Relaxed structures: Ti3Ni3Ge2Si

One point defect at a time was put into Ti3Ni3Ge2Si: Si-on-Ni antisite; Ge vacancy; Si-on-Ge antisite. The perfect cell has 27 atoms. Its lattice was held, and the atoms relaxed.

A neutral Si-on-Ni antisite in Ti3Ni3Ge2Si (P-62m), 27-atom cell, relaxed in r2SCAN:
27
Lattice="3.0873 -5.3474 -3.6573 -6.1746 0 -3.6573 3.0873 5.3474 -3.6573" pbc="T T T"
Si 0.146 0 -10.858
Ni -1.505 0 -9.187
Ni 0.718 -1.323 -9.076
Ni 0.718 1.323 -9.076
Ti -1.317 -2.259 -7.336
Si -0.051 0 -7.315
Ti 2.556 0 -7.322
Ti -1.317 2.259 -7.336
Ge -0.081 -3.519 -5.454
Ge -3.111 -1.772 -5.495
Ge 3.079 -1.794 -5.506
Ni 0.758 -1.316 -5.545
Ni -1.489 0 -5.465
Ni 0.758 1.316 -5.545
Ge -3.111 1.772 -5.495
Ge 3.079 1.794 -5.506
Ge -0.081 3.519 -5.454
Si 0.137 0 -3.775
Ti 1.798 -3.143 -3.664
Ti 2.664 0 -3.677
Ti 1.798 3.143 -3.664
Ti -1.316 -2.154 -3.629
Ti -3.513 0 -3.626
Ti -1.316 2.154 -3.629
Ni 0.683 -1.262 -1.838
Si -1.365 0 -1.809
Ni 0.683 1.262 -1.838

A neutral Si-on-Ni antisite in Ti3Ni3Ge2Si (P-62m), 27-atom cell, relaxed in PBEsol:
27
Lattice="3.0744 -5.325 -3.6344 -6.1487 0 -3.6344 3.0744 5.325 -3.6344" pbc="T T T"
Si 0.148 0 -10.791
Ni 0.715 -1.317 -9.016
Ni 0.715 1.317 -9.016
Ti -1.314 -2.253 -7.291
Si -0.059 0 -7.269
Ti 2.545 0 -7.275
Ti -1.314 2.253 -7.291
Ge -3.097 -1.764 -5.461
Ge 3.067 -1.787 -5.472
Ni 0.756 -1.311 -5.513
Ni 4.649 0 -5.5
Ni 0.756 1.311 -5.513
Ge -3.097 1.764 -5.461
Ge 3.067 1.787 -5.472
Ge -0.083 -3.502 -5.42
Ni -1.484 0 -5.425
Ge -0.083 3.502 -5.42
Si 0.142 0 -3.751
Ti 2.658 0 -3.655
Ti 1.789 -3.126 -3.641
Ti -1.31 -2.148 -3.605
Ti -3.495 0 -3.605
Ti -1.31 2.148 -3.605
Ti 1.789 3.126 -3.641
Ni 0.687 -1.257 -1.826
Si -1.374 0 -1.797
Ni 0.687 1.257 -1.826

A neutral Ge vacancy in Ti3Ni3Ge2Si (P-62m), 27-atom cell, relaxed in r2SCAN:
{"group": "R3", "cell": {"a": 10.695, "c": 10.972}, "sites": [["Ge", "3a", 0, 0, 0.1739], ["Ge", "3a", 0, 0, 0.8276], ["Ge", "9b", 0.0046, 0.3287, 0.8333], ["Ni", "9b", 0.077, 0.8259, 0.8341], ["Ni", "9b", 0.0777, 0.582, 0.8327], ["Ni", "9b", 0.0786, 0.5855, 0.167], ["Si", "9b", 0.0014, 0.6643, 0.0003], ["Ti", "9b", 0.1823, 0.0471, 0.6491], ["Ti", "9b", 0.1852, 0.0464, 0.3479], ["Ti", "9b", 0.1904, 0.055, 0.0017]]}

A neutral Ge vacancy in Ti3Ni3Ge2Si (P-62m), 27-atom cell, relaxed in PBEsol:
{"group": "R3", "cell": {"a": 10.65, "c": 10.903}, "sites": [["Ge", "3a", 0, 0, 0.1738], ["Ge", "3a", 0, 0, 0.8276], ["Ge", "9b", 0.0045, 0.3288, 0.8332], ["Ni", "9b", 0.077, 0.8258, 0.8338], ["Ni", "9b", 0.0777, 0.5821, 0.8329], ["Ni", "9b", 0.0791, 0.5857, 0.1674], ["Si", "9b", 0.0017, 0.6646, 0.0004], ["Ti", "9b", 0.1828, 0.0478, 0.6494], ["Ti", "9b", 0.1856, 0.0472, 0.3474], ["Ti", "9b", 0.1905, 0.0553, 0.0016]]}

A neutral Si-on-Ge antisite in Ti3Ni3Ge2Si (P-62m), 27-atom cell, relaxed in r2SCAN:
{"group": "R3", "cell": {"a": 10.695, "c": 10.972}, "sites": [["Ge", "3a", 0, 0, 0.1665], ["Ge", "3a", 0, 0, 0.8339], ["Ge", "9b", 0, 0.3325, 0.8334], ["Ni", "9b", 0.0775, 0.8309, 0.4999], ["Ni", "9b", 0.0793, 0.8265, 0.8335], ["Ni", "9b", 0.0802, 0.5857, 0.8332], ["Si", "3a", 0, 0, 0.4997], ["Si", "9b", 0.0001, 0.666, 0], ["Ti", "9b", 0.1917, 0.0535, 0.6652], ["Ti", "9b", 0.1922, 0.0535, 0.3346], ["Ti", "9b", 0.194, 0.4724, 0.667]]}

A neutral Si-on-Ge antisite in Ti3Ni3Ge2Si (P-62m), 27-atom cell, relaxed in PBEsol:
{"group": "R3", "cell": {"a": 10.65, "c": 10.903}, "sites": [["Ge", "3a", 0, 0, 0.1666], ["Ge", "3a", 0, 0, 0.8338], ["Ge", "9b", 0.0008, 0.3341, 0.5], ["Ni", "9b", 0.0778, 0.8305, 0.5], ["Ni", "9b", 0.0795, 0.8266, 0.8335], ["Ni", "9b", 0.0802, 0.5857, 0.8332], ["Si", "3a", 0, 0, 0.4997], ["Si", "9b", 0, 0.6661, 0], ["Ti", "9b", 0.1919, 0.0535, 0.6653], ["Ti", "9b", 0.1924, 0.0536, 0.3344], ["Ti", "9b", 0.1939, 0.4725, 0.667]]}
